Relaxed structures: RbCl

In RbCl, a fraction x of the Rb atoms was replaced by Cs. Every composition used one cell of 8 atoms with 4 of these sites, and the atoms and the lattice relaxed.

RbCl (Pm-3m), relaxed in LDA (Quantum ESPRESSO):
{"group": "Pm-3m", "cell": {"a": 3.783}, "sites": [["Cl", "1b", 0.5, 0.5, 0.5], ["Rb", "1a", 0, 0, 0]]}

RbCl (Pm-3m), relaxed in vdW-DF-cx (SIESTA):
{"group": "Pm-3m", "cell": {"a": 3.868}, "sites": [["Cl", "1b", 0.5, 0.5, 0.5], ["Rb", "1a", 0, 0, 0]]}

CsRb3Cl4 (Im-3m), relaxed in vdW-DF-cx (SIESTA):
{"group": "Im-3m", "cell": {"a": 7.829}, "sites": [["Cl", "8c", 0.25, 0.25, 0.25], ["Cs", "2a", 0, 0, 0], ["Rb", "6b", 0, 0, 0.5]]}

CsRbCl2 (P4/mmm), relaxed in PBEsol (VASP):
{"group": "P4/mmm", "cell": {"a": 5.645, "c": 3.992}, "sites": [["Cl", "2e", 0, 0.5, 0.5], ["Cs", "1a", 0, 0, 0], ["Rb", "1c", 0.5, 0.5, 0]]}

CsRbCl2 (P4/mmm), relaxed in LDA (Quantum ESPRESSO):
{"group": "P4/mmm", "cell": {"a": 5.494, "c": 3.885}, "sites": [["Cl", "2e", 0, 0.5, 0.5], ["Cs", "1a", 0, 0, 0], ["Rb", "1c", 0.5, 0.5, 0]]}

CsRbCl2 (P4/mmm), relaxed in vdW-DF-cx (SIESTA):
{"group": "P4/mmm", "cell": {"a": 5.597, "c": 3.959}, "sites": [["Cl", "2e", 0, 0.5, 0.5], ["Cs", "1a", 0, 0, 0], ["Rb", "1c", 0.5, 0.5, 0]]}

Cs3RbCl4 (Im-3m), relaxed in vdW-DF-cx (SIESTA):
{"group": "Im-3m", "cell": {"a": 7.984}, "sites": [["Cl", "8c", 0.25, 0.25, 0.25], ["Cs", "6b", 0, 0, 0.5], ["Rb", "2a", 0, 0, 0]]}

CsCl (Pm-3m), relaxed in vdW-DF-cx (SIESTA):
{"group": "Pm-3m", "cell": {"a": 4.025}, "sites": [["Cl", "1b", 0.5, 0.5, 0.5], ["Cs", "1a", 0, 0, 0]]}
